Relaxed structures: Cr2Rh5

The outermost plane of Rh on both faces of a (001) film of Cr2Rh5 was replaced by Ni, Ir or Au. The film has 21 atoms in its cell. They relaxed, at the in-plane lattice that an earlier step gave it.

A (001) film of Cr2Rh5, about 10 Å thick ({11-23} on the underlying hexagonal axes), spin-polarized, relaxed in PBEsol:
21
Lattice="6.2493 0.0001 0 -1.6904 4.2742 0 0 0 22.5572" pbc="T T F"
Rh 3.663 2.368 6.631
Cr -0.716 3.811 7.054
Rh 1.867 4.015 7.439
Rh 5.621 1.245 7.867
Rh 1.86 1.546 8.369
Cr 3.76 3.192 8.935
Rh 0.052 3.327 9.3
Rh 3.97 0.725 9.875
Cr 0.197 0.877 10.245
Rh 2.145 2.533 10.821
Rh 4.67 2.785 11.279
Rh 2.126 0.053 11.736
Cr 4.679 0.178 12.312
Rh 0.34 1.761 12.682
Rh 3.109 2.064 13.257
Cr -1.194 3.704 13.622
Rh 1.318 3.803 14.188
Rh 5.03 1.011 14.69
Rh 1.314 1.325 15.118
Cr 3.338 2.943 15.503
Rh -0.559 3.17 15.927

A (001) film of Cr2Rh5, about 10 Å thick ({11-23} on the underlying hexagonal axes), spin-polarized, relaxed in r2SCAN (doubtful):
21
Lattice="6.2493 0.0001 0 -1.6904 4.2742 0 0 0 22.5572" pbc="T T F"
Rh 3.604 2.318 6.419
Cr -0.642 3.815 6.774
Rh 1.884 4.02 7.284
Rh 5.585 1.285 7.749
Rh 1.843 1.554 8.227
Cr 3.782 3.107 8.777
Rh 0.094 3.368 9.238
Rh 3.898 0.701 9.794
Cr 0.202 0.949 10.238
Rh 2.145 2.521 10.805
Rh 4.677 2.768 11.279
Rh 2.134 0.045 11.752
Cr 4.627 0.227 12.319
Rh 0.409 1.793 12.763
Rh 3.05 2.066 13.319
Cr -1.151 3.627 13.78
Rh 1.325 3.82 14.331
Rh 5.029 1.065 14.808
Rh 1.299 1.317 15.273
Cr 3.281 2.896 15.783
Rh -0.482 3.174 16.138

A (001) film of Cr2Rh5, about 10 Å thick ({11-23} on the underlying hexagonal axes), with Ni for the outermost Rh, spin-polarized, relaxed in PBEsol:
21
Lattice="6.2493 0.0001 0 -1.6904 4.2742 0 0 0 22.2959" pbc="T T F"
Ni 3.63 2.294 6.653
Cr -0.725 3.817 6.932
Rh 1.888 4.007 7.318
Rh 5.604 1.29 7.747
Rh 1.852 1.545 8.232
Cr 3.778 3.192 8.802
Rh 0.06 3.344 9.175
Rh 3.966 0.726 9.735
Cr 0.19 0.879 10.124
Rh 2.141 2.534 10.687
Rh 4.672 2.779 11.148
Rh 2.128 0.057 11.609
Cr 4.683 0.185 12.172
Rh 0.342 1.764 12.56
Rh 3.092 2.071 13.12
Cr -1.207 3.692 13.494
Rh 1.324 3.808 14.064
Rh 5.011 1.055 14.549
Rh 1.304 1.305 14.978
Cr 3.341 2.953 15.363
Ni -0.485 3.138 15.643

A (001) film of Cr2Rh5, about 10 Å thick ({11-23} on the underlying hexagonal axes), with Ir for the outermost Rh, spin-polarized, relaxed in PBEsol:
21
Lattice="6.2493 0.0001 0 -1.6904 4.2742 0 0 0 22.2959" pbc="T T F"
Ir 3.671 2.369 6.551
Cr -0.73 3.815 6.909
Rh 1.871 4.021 7.261
Rh 5.627 1.238 7.725
Rh 1.852 1.541 8.239
Cr 3.756 3.199 8.82
Rh 0.057 3.321 9.158
Rh 3.964 0.722 9.748
Cr 0.193 0.878 10.116
Rh 2.146 2.532 10.694
Rh 4.671 2.782 11.148
Rh 2.126 0.053 11.602
Cr 4.681 0.182 12.179
Rh 0.347 1.763 12.548
Rh 3.11 2.057 13.138
Cr -1.196 3.712 13.476
Rh 1.328 3.804 14.057
Rh 5.03 1.001 14.571
Rh 1.307 1.327 15.035
Cr 3.346 2.956 15.387
Ir -0.566 3.165 15.745

A (001) film of Cr2Rh5, about 10 Å thick ({11-23} on the underlying hexagonal axes), with Ir for the outermost Rh, spin-polarized, relaxed in r2SCAN (doubtful):
21
Lattice="6.2493 0.0001 0 -1.6904 4.2742 0 0 0 22.2959" pbc="T T F"
Ir 3.614 2.319 6.345
Cr -0.661 3.814 6.631
Rh 1.896 4.022 7.097
Rh 5.593 1.274 7.617
Rh 1.842 1.553 8.115
Cr 3.775 3.12 8.66
Rh 0.094 3.365 9.097
Rh 3.901 0.7 9.671
Cr 0.202 0.949 10.107
Rh 2.146 2.523 10.677
Rh 4.676 2.769 11.148
Rh 2.132 0.046 11.619
Cr 4.626 0.228 12.188
Rh 0.407 1.79 12.625
Rh 3.053 2.064 13.199
Cr -1.155 3.642 13.636
Rh 1.326 3.821 14.181
Rh 5.03 1.051 14.679
Rh 1.289 1.311 15.199
Cr 3.296 2.907 15.665
Ir -0.49 3.167 15.951

A (001) film of Cr2Rh5, about 10 Å thick ({11-23} on the underlying hexagonal axes), with Au for the outermost Rh, spin-polarized, relaxed in PBEsol (doubtful):
21
Lattice="6.2493 0.0001 0 -1.6904 4.2742 0 0 0 22.2959" pbc="T T F"
Au 3.567 2.253 6.247
Cr -0.685 3.861 6.91
Rh 1.856 4.003 7.322
Rh 5.587 1.308 7.789
Rh 1.851 1.551 8.251
Cr 3.825 3.179 8.753
Rh 0.073 3.351 9.189
Rh 3.966 0.713 9.759
Cr 0.196 0.873 10.111
Rh 2.142 2.529 10.691
Rh 4.67 2.786 11.148
Rh 2.131 0.053 11.604
Cr 4.683 0.176 12.185
Rh 0.352 1.755 12.537
Rh 3.078 2.068 13.107
Cr -1.232 3.651 13.543
Rh 1.322 3.813 14.045
Rh 5.012 1.081 14.506
Rh 1.33 1.324 14.974
Cr 3.282 2.959 15.386
Au -0.41 3.152 16.049

A (001) film of Cr2Rh5, about 10 Å thick ({11-23} on the underlying hexagonal axes), with Au for the outermost Rh, spin-polarized, relaxed in r2SCAN (doubtful):
21
Lattice="6.2493 0.0001 0 -1.6904 4.2742 0 0 0 22.2959" pbc="T T F"
Au 3.546 2.231 6.015
Cr -0.627 3.856 6.584
Rh 1.867 3.996 7.182
Rh 5.563 1.321 7.631
Rh 1.841 1.558 8.118
Cr 3.801 3.103 8.646
Rh 0.101 3.375 9.105
Rh 3.902 0.698 9.669
Cr 0.202 0.952 10.1
Rh 2.145 2.529 10.682
Rh 4.678 2.766 11.148
Rh 2.128 0.051 11.614
Cr 4.624 0.229 12.196
Rh 0.409 1.788 12.627
Rh 3.041 2.066 13.191
Cr -1.163 3.611 13.65
Rh 1.324 3.825 14.178
Rh 5.02 1.106 14.665
Rh 1.328 1.312 15.114
Cr 3.243 2.915 15.712
Au -0.38 3.15 16.28
